Relaxed structures: Li2CN2

Hydrostatic pressure was applied to Li2CN2. The atoms and the lattice relaxed at each pressure.

Li2CN2 (I4/mmm), relaxed in PW91 (VASP):
{"group": "I4/mmm", "cell": {"a": 3.696, "c": 8.72}, "sites": [["C", "2a", 0, 0, 0], ["Li", "4d", 0, 0.5, 0.25], ["N", "4e", 0, 0, 0.1417]]}

Li2CN2 (I4/mmm), relaxed in rSCAN (GPAW):
{"group": "I4/mmm", "cell": {"a": 3.669, "c": 8.712}, "sites": [["C", "2a", 0, 0, 0], ["Li", "4d", 0, 0.5, 0.25], ["N", "4e", 0, 0, 0.1408]]}

Li2CN2 (I4/mmm), at 3 GPa, relaxed in PBEsol (Quantum ESPRESSO):
{"group": "I4/mmm", "cell": {"a": 3.557, "c": 8.683}, "sites": [["C", "2a", 0, 0, 0], ["Li", "4d", 0, 0.5, 0.25], ["N", "4e", 0, 0, 0.1418]]}

Li2CN2 (I4/mmm), at 3 GPa, relaxed in PW91 (VASP):
{"group": "I4/mmm", "cell": {"a": 3.595, "c": 8.705}, "sites": [["C", "2a", 0, 0, 0], ["Li", "4d", 0, 0.5, 0.25], ["N", "4e", 0, 0, 0.1415]]}

Li2CN2 (I4/mmm), at 3 GPa, relaxed in rSCAN (GPAW):
{"group": "I4/mmm", "cell": {"a": 3.573, "c": 8.702}, "sites": [["C", "2a", 0, 0, 0], ["Li", "4d", 0, 0.5, 0.25], ["N", "4e", 0, 0, 0.1405]]}

Li2CN2 (I4/mmm), at 6 GPa, relaxed in PBEsol (Quantum ESPRESSO):
{"group": "I4/mmm", "cell": {"a": 3.473, "c": 8.687}, "sites": [["C", "2a", 0, 0, 0], ["Li", "4d", 0, 0.5, 0.25], ["N", "4e", 0, 0, 0.1414]]}

Li2CN2 (I4/mmm), at 6 GPa, relaxed in PW91 (VASP):
{"group": "I4/mmm", "cell": {"a": 3.51, "c": 8.705}, "sites": [["C", "2a", 0, 0, 0], ["Li", "4d", 0, 0.5, 0.25], ["N", "4e", 0, 0, 0.1411]]}

Li2CN2 (I4/mmm), at 6 GPa, relaxed in rSCAN (GPAW):
{"group": "I4/mmm", "cell": {"a": 3.492, "c": 8.705}, "sites": [["C", "2a", 0, 0, 0], ["Li", "4d", 0, 0.5, 0.25], ["N", "4e", 0, 0, 0.1401]]}

Li2CN2 (I4/mmm), at 9 GPa, relaxed in PBEsol (Quantum ESPRESSO):
{"group": "I4/mmm", "cell": {"a": 3.4, "c": 8.698}, "sites": [["C", "2a", 0, 0, 0], ["Li", "4d", 0, 0.5, 0.25], ["N", "4e", 0, 0, 0.1408]]}

Li2CN2 (I4/mmm), at 9 GPa, relaxed in PW91 (VASP):
{"group": "I4/mmm", "cell": {"a": 3.437, "c": 8.71}, "sites": [["C", "2a", 0, 0, 0], ["Li", "4d", 0, 0.5, 0.25], ["N", "4e", 0, 0, 0.1407]]}

Li2CN2 (I4/mmm), at 9 GPa, relaxed in rSCAN (GPAW):
{"group": "I4/mmm", "cell": {"a": 3.423, "c": 8.712}, "sites": [["C", "2a", 0, 0, 0], ["Li", "4d", 0, 0.5, 0.25], ["N", "4e", 0, 0, 0.1396]]}
